Relaxed structures: Cr2Fe

Films of Cr2Fe were cut with (001) or (010) faces. Each has the bulk's composition, and bare surfaces. Indices refer to the conventional cell of the ordered crystal (Fmmm). On the cubic axes of the simpler crystal in which Cr and Fe aren't told apart, (001) is of the type {110} and (010) is of the type {110}. The in-plane lattice was held at the bulk's, and all atoms relaxed.

The (001) surface of Cr2Fe (Fmmm), 11.9 Å film, spin-polarized, relaxed in r2SCAN (doubtful: the cells may be in different spin or electronic states, so their differences needn't come from the stated change):
6
Lattice="2.4363 -0.0098 0 -0.7477 2.3187 0 0 0 22.8763" pbc="T T F"
Cr 0 0 6.411
Fe 0.844 1.154 8.405
Cr 0 0 10.446
Cr 0.844 1.154 12.43
Fe 0 0 14.472
Cr 0.844 1.154 16.465

The (001) surface of Cr2Fe (Fmmm), 11.9 Å film, spin-polarized, relaxed in PBEsol:
6
Lattice="2.4126 0.0013 0 -0.7299 2.2995 0 0 0 22.8763" pbc="T T F"
Cr 0 0 6.528
Fe 0.841 1.15 8.46
Cr 0 0 10.443
Cr 0.841 1.15 12.434
Fe 0 0 14.416
Cr 0.841 1.15 16.348

The (010) surface of Cr2Fe (Fmmm), 9.7 Å film, spin-polarized, relaxed in r2SCAN (doubtful):
15
Lattice="6.2032 0.0192 0 -0.6682 2.7814 0 0 0 20.7918" pbc="T T F"
Fe -0.334 1.391 6.406
Cr 1.865 0.448 6.455
Cr 3.67 2.353 6.455
Fe 0 0 8.407
Cr 3.927 0.943 8.415
Cr 1.608 1.857 8.415
Cr 1.925 0.462 10.396
Fe -0.334 1.391 10.396
Cr 3.61 2.338 10.396
Fe 0 0 12.385
Cr 3.927 0.943 12.377
Cr 1.608 1.857 12.377
Cr 1.865 0.448 14.337
Cr 3.67 2.353 14.337
Fe -0.334 1.391 14.385

The (010) surface of Cr2Fe (Fmmm), 9.7 Å film, spin-polarized, relaxed in PBEsol:
15
Lattice="6.1027 0.0002 0 -0.6658 2.7716 0 0 0 20.7918" pbc="T T F"
Fe -0.333 1.386 6.518
Cr 1.949 0.468 6.581
Cr 3.488 2.304 6.581
Cr 3.856 0.926 8.425
Cr 1.58 1.845 8.425
Fe 0 0 8.462
Cr 1.926 0.463 10.396
Fe -0.333 1.386 10.396
Cr 3.511 2.309 10.396
Fe 0 0 12.33
Cr 3.856 0.926 12.367
Cr 1.58 1.845 12.367
Cr 1.949 0.468 14.211
Cr 3.488 2.304 14.211
Fe -0.333 1.386 14.274
